BaIn2HfO6 (P4/mmm)

This crystal was modelled from BaAl2HfO6 (P4/mmm; itself made from LaAlO3 by substitution) by replacing Al by In.

How was it computed?
VASP relaxed the cell in PBEsol, with PBE PAW potentials (O, In_d, Ba_sv_GW, Hf_pv), a 520 eV cutoff, Gaussian smearing of 0.1 eV. That geometry also served for the hybrid HSE06 (our DFT code). A copy was also relaxed with the machine-learned potential MACE-MPA-0.

Computing times, on virtual CPUs of a shared Intel Xeon (Granite Rapids) server
Method | k-points | One run
PBEsol (VASP) | 8×8×4 | not given
r2SCAN+rVV10 (our DFT code) | 8×8×4 | 2.8 min on 2 CPUs
HSE06 (our DFT code) | 5×5×2 | 5 min on 1 CPU
MACE-MPA-0 | n/a | under 1 s on 1 CPU
One run is the wall time to compute the 10-atom cell from scratch, at fixed geometry with those k-points, plus any analysis of its bands, orbitals and charges, which differs between methods.

A machine-learned potential finds that this structure, once disturbed, distorts and gains at least 533 meV per atom. The HSE06 k-mesh misses a band edge, which was reached by a step of 0.15 eV along the PBEsol bands.

What does the calculation predict?
Band gap (eV): PBEsol gives 0.95, HSE06 gives 2.30
Formation energy (eV/atom): PBEsol gives −1.866
Volume per atom (Å³): PBEsol gives 13.55, MACE-MPA-0 gives 14.16
Harmonic-mean electron mass (m_e): PBEsol gives 0.443

In PBEsol the gap is indirect; the valence edge is mainly O p; the conduction edge is mainly Hf d. r2SCAN+rVV10 in our DFT code disagrees on the harmonic-mean electron mass, giving 0.626 m_e.

What is known of its stability?
At 0 K, MACE-MPA-0 finds it unstable, with imaginary vibration at the zone centre (down to 248i cm⁻¹).

Where are the atoms?
The crystal is tetragonal (P4/mmm). Its primitive cell in extended XYZ format, in Å:
10
Lattice="4.0167 0 0 0 4.0167 0 0 0 8.3969" pbc="T T T"
O 2.008 0 6.828
O 0 2.008 6.828
O 0 0 0
O 2.008 0 1.569
O 0 2.008 1.569
O 0 0 4.198
In 0 0 6.346
In 0 0 2.051
Ba 2.008 2.008 4.198
Hf 2.008 2.008 0